Relaxed structures: PtI2

In PtI2, one Pt atom in 12 was replaced by Au or Bi. All runs used one cell of 36 atoms, in which the atoms and the lattice relaxed.

PtI2 (P-1), relaxed in PBEsol:
{"group": "P-1", "cell": {"a": 6.73, "b": 6.886, "c": 8.615, "alpha": 90.3, "beta": 90.25, "gamma": 104.7}, "sites": [["I", "2i", 0.0133, 0.2712, 0.4158], ["I", "2i", 0.0152, 0.7724, 0.083], ["I", "2i", 0.4562, 0.2463, 0.6699], ["I", "2i", 0.4582, 0.7476, 0.833], ["Pt", "2i", 0.2356, 0.5029, 0.6286], ["Pt", "2i", 0.2358, 0.0034, 0.8729]]}

Au substituting for Pt in PtI2 (P-1), 1 in 12, spin-polarized, relaxed in PBEsol:
36
Lattice="8.4434 0.0256 -6.7654 -6.7617 -8.5894 0.1111 -5.0837 8.6184 -6.6517" pbc="T T T"
I -3.908 -0.702 -11.801
I -0.24 1.311 -11.815
I -0.723 5.823 -11.726
Au 0.837 3.222 -10.055
Pt -2.629 5.444 -9.99
Pt -2.638 -3.127 -9.939
I 2.045 -3.528 -8.504
I -4.685 5.084 -8.459
I 2.09 5.247 -8.471
I 5.784 2.882 -8.379
I -1.555 7.194 -8.366
I -1.527 -1.381 -8.337
I 2.129 0.742 -8.196
I -1.08 2.851 -8.224
I -4.532 0.833 -8.102
Pt 0.096 -7.479 -6.667
Pt 3.263 -1.064 -6.686
Pt -6.656 1.111 -6.66
Pt 0.066 1.09 -6.661
Pt -3.481 -1.069 -6.625
Pt -3.481 7.532 -6.632
I -5.553 -0.687 -5.109
I 1.205 -0.712 -5.148
I -2.412 -2.826 -4.981
I -1.816 -7.127 -4.934
I 1.338 -5.005 -4.854
I -9.18 -2.86 -4.929
I -1.844 1.396 -4.919
I -5.466 -5.003 -4.788
I -5.428 3.599 -4.793
Pt -0.718 -5.373 -3.324
Pt -4.347 -3.178 -3.269
Pt -7.513 -5.394 -3.245
I -3.261 -1.422 -1.658
I -2.64 -5.728 -1.604
I 0.464 0.697 -1.543

Bi substituting for Pt in PtI2 (P-1), 1 in 12, relaxed in PBEsol:
36
Lattice="8.5168 0.0781 -6.8114 -6.9291 -8.66 0.0548 -5.0508 8.5205 -6.6747" pbc="T T T"
I -0.392 1.146 -12.146
I 2.934 7.733 -12.022
I -0.697 5.671 -11.868
Bi 0.72 3.257 -10.188
Pt -2.609 5.273 -10.126
Pt -2.658 -3.213 -10
I 2.021 -3.498 -8.598
I -4.674 4.922 -8.605
I -1.559 7.006 -8.455
I -1.597 -1.436 -8.383
I 5.925 2.949 -8.371
I 2.241 5.225 -8.446
I 1.979 0.874 -8.313
I -4.561 0.79 -8.122
I -1.301 2.92 -7.961
Pt 3.257 -1.031 -6.824
Pt 6.934 1.092 -6.836
Pt -6.717 1.041 -6.741
Pt -3.488 7.312 -6.71
Pt -3.495 -1.065 -6.615
Pt 0.005 1.098 -6.623
I 1.233 -0.745 -5.251
I -5.597 -0.699 -5.137
I -1.884 -7.188 -5.032
I 1.297 -5.062 -4.971
I -2.483 -2.88 -5.015
I -9.258 -2.959 -4.926
I -5.165 3.508 -4.864
I -5.563 -5.085 -4.797
I -1.786 1.329 -4.771
Pt -0.765 -5.42 -3.445
Pt -4.438 -3.224 -3.32
Pt -7.604 -5.468 -3.239
I -3.367 -1.416 -1.757
I -2.694 -5.735 -1.72
I 0.398 0.534 -1.619
